Computed properties of TiRhNi4 (F-43m)

This crystal was derived from TiRhCu4 (F-43m) by replacing Cu by Ni.

The geometry is from r2SCAN (our DFT code, 500 eV cutoff) under symmetry constraints. Single-point runs followed with RPA@r2SCAN (VASP). Values from the hybrid HISS (our DFT code) and PBEsol (our DFT code) follow a separate relaxation.

Computing times, on virtual CPUs of a shared AMD EPYC server
Method | k-points | One run
r2SCAN (our DFT code) | 9×9×9 | 38 s on 1 CPU
PBEsol (our DFT code) | 9×9×9 | 20 s on 1 CPU
r2SCAN+rVV10 (our DFT code) | 9×9×9 | 21 s on 1 CPU
HISS (our DFT code) | 9×9×9 | 72 s on 8 CPUs
RPA@r2SCAN (VASP) | n/a | not given
One run is the wall time to compute the 6-atom cell from scratch, at fixed geometry with those k-points, plus any analysis of its bands, orbitals and charges, which differs between methods. The RPA's time for a cell covers about twenty starts of its program, on the primitive cell and several k-meshes, which count as one run.

The properties listed below are for a state with no moment on Ni. The RPA's numerical error is about 5 meV per atom in a crystal with a clear gap and 15 in one without, or at times three times that, so it doesn't resolve smaller differences. Its formation energies count from magnetic elements whose own energies can be 0.1 to 0.2 eV per atom off. HISS tends to make a metal's bands too wide and its moments too large, so a GGA is often nearer to measurement. HISS is a doubly range-separated hybrid on PBE, with exact exchange only at middle range. The density of states is a broadened average over interpolated bands, and can be 20% or more from the value at the Fermi level itself.

Property | Method and value
Formation energy (eV/atom) | r2SCAN gives −0.273, PBEsol gives −0.299, RPA@r2SCAN gives −0.272
Volume per atom (Å³) | r2SCAN gives 11.76, HISS gives 11.56, PBEsol gives 11.65
Bulk modulus (GPa) | r2SCAN gives 229, PBEsol gives 232
Density of states within 0.4 eV of E_F (states/eV per atom) | r2SCAN gives 1.26, HISS gives 0.56, PBEsol gives 1.42
Shear modulus (GPa) | r2SCAN gives 109, PBEsol gives 110
Debye temperature from elasticity (K) | r2SCAN gives 505, PBEsol gives 509

It has no band gap in r2SCAN, and the states at the Fermi level are mainly Ni d. It has none in HISS either.

At 0 K, PBEsol finds no imaginary vibration at the zone centre.

The crystal is cubic (F-43m). Its primitive cell in fractional coordinates:
a, b, c = 4.639, 4.639, 4.639 Å; α, β, γ = 60°, 60°, 60°
Ti 0 0 0
Ni 0.3756 0.8731 0.3756
Ni 0.3756 0.3756 0.8731
Ni 0.3756 0.3756 0.3756
Ni 0.8731 0.3756 0.3756
Rh 0.75 0.75 0.75